MgCdCa2O4 (R3m)

MgCdCa2O4 was derived from MgCdZn2O4 (R3m; itself made from ZnO by substitution) by replacing Zn by Ca.

Method
The geometry is from r2SCAN (our DFT code, 500 eV cutoff) under symmetry constraints. Single-point runs followed with the hybrid HSE06 (our DFT code). Values from PBEsol (our DFT code) follow a separate relaxation.

Computing times, on virtual CPUs of a shared Intel Xeon server
Method | k-points | One run
r2SCAN (our DFT code) | 12×12×12 | 6.9 min on 1 CPU
r2SCAN (VASP) | 12×12×12 | not given
PBEsol (our DFT code) | 12×12×12 | 3.9 min on 1 CPU
r2SCAN+rVV10 (our DFT code) | 12×12×12 | 4 min on 1 CPU
HISS (our DFT code) | 7×7×7 | 1.7 min on 6 CPUs
HSE06 (our DFT code) | 11×11×11 | 3.3 min on 16 CPUs
One run is the wall time to compute the 8-atom cell from scratch, at fixed geometry with those k-points, plus any analysis of its bands, orbitals and charges, which differs between methods.

Structure
{"space_group": "R3m (No. 160, hexagonal axes)", "abc_angstrom": [3.542, 3.542, 35.028], "angles": [90, 90, 120], "sites": [["O", "3a", 0, 0, 0.3185], ["O", "3a", 0, 0, 0.563], ["O", "3a", 0, 0, 0.8095], ["O", "3a", 0, 0, 0.0578], ["Mg", "3a", 0, 0, 0.0022], ["Ca", "3a", 0, 0, 0.2535], ["Ca", "3a", 0, 0, 0.4983], ["Cd", "3a", 0, 0, 0.7471]]}

Properties
Band gap (eV): r2SCAN gives 2.01, HSE06 gives 2.95, PBEsol gives 1.52
Formation energy (eV/atom): r2SCAN gives −2.425, PBEsol gives −2.269
Volume per atom (Å³): r2SCAN gives 15.86, PBEsol gives 15.68
Harmonic-mean electron mass (m_e): r2SCAN gives 0.380, HSE06 gives 0.387, PBEsol gives 0.342
Harmonic-mean hole mass (m_e): r2SCAN gives 1.18, HSE06 gives 1.18, PBEsol gives 1.07

In r2SCAN the gap is direct; the valence edge is mainly O p. The hybrid HISS in our DFT code disagrees on the band gap, giving 3.71 eV.

Stability
At 0 K, the machine-learned potential SevenNet-l3i5 finds no imaginary vibration in a supercell of 32 atoms.